Crystal record: In4PAsSb2 (C2)

This crystal was modelled from In4PAsSb2 (P-4m2; itself made from InAs by substitution) by rearranging the As and Sb atoms into a pattern of space group C2.

r2SCAN: meta-GGA DFT (VASP), gave the structure
HSE06: hybrid DFT (VASP), at the r2SCAN geometry
PBEsol: plane-wave DFT (VASP), relaxed for itself

Computing times, on virtual CPUs of a shared Intel Xeon server
Method | k-points | One run
r2SCAN (VASP) | 4×4×4 | 3.9 min on 8 CPUs
PBEsol (VASP) | 4×4×4 | 4 min on 4 CPUs
revPBE0 (VASP) | 2×2×2 | 3.7 min on 12 CPUs
HSE06 (VASP) | 2×2×2 | 4.5 min on 12 CPUs
One run is the wall time to compute the 16-atom cell from scratch, at fixed geometry with those k-points, plus any analysis of its bands, orbitals and charges, which differs between methods.

Spin-orbit coupling is left out of the properties listed below, though the crystal holds Sb. The formation energy's elemental references include orthorhombic P.

The crystal is monoclinic (C2). Its primitive cell in extended XYZ format, in Å:
16
Lattice="-4.444 4.4425 0 -4.4432 -4.4416 0 4.4436 -0.0004 12.5451" pbc="T T T"
P -2.222 2.221 12.533
P -2.222 -2.221 12.44
As -2.222 -2.221 6.338
As 0 0 9.526
Sb -2.222 2.221 6.32
Sb -4.444 0 9.498
Sb 0 0 3.086
Sb -4.444 0 2.982
In -0.039 2.144 11.1
In 0.039 -2.144 11.1
In -6.708 -0.041 1.331
In -2.179 0.042 1.331
In -4.341 -2.174 4.735
In -4.546 2.175 4.735
In 2.12 0.086 7.925
In -2.12 -0.086 7.925

At 0 K, the machine-learned potential PET-OMat-S finds no imaginary vibration in a supercell of 64 atoms.

Band gap (eV): r2SCAN gives 0.06, HSE06 gives 0.33, PBEsol gives 0.00
Formation energy (eV/atom): r2SCAN gives −0.279, PBEsol gives −0.107
Volume per atom (Å³): r2SCAN gives 30.95, PBEsol gives 30.53

The r2SCAN gap is so narrow that the bands may be crossed or inverted. revPBE0 typically makes a semiconductor's gap 0.6 eV too wide. The hybrid revPBE0 in the program VASP disagrees on the band gap, giving 0.91 eV.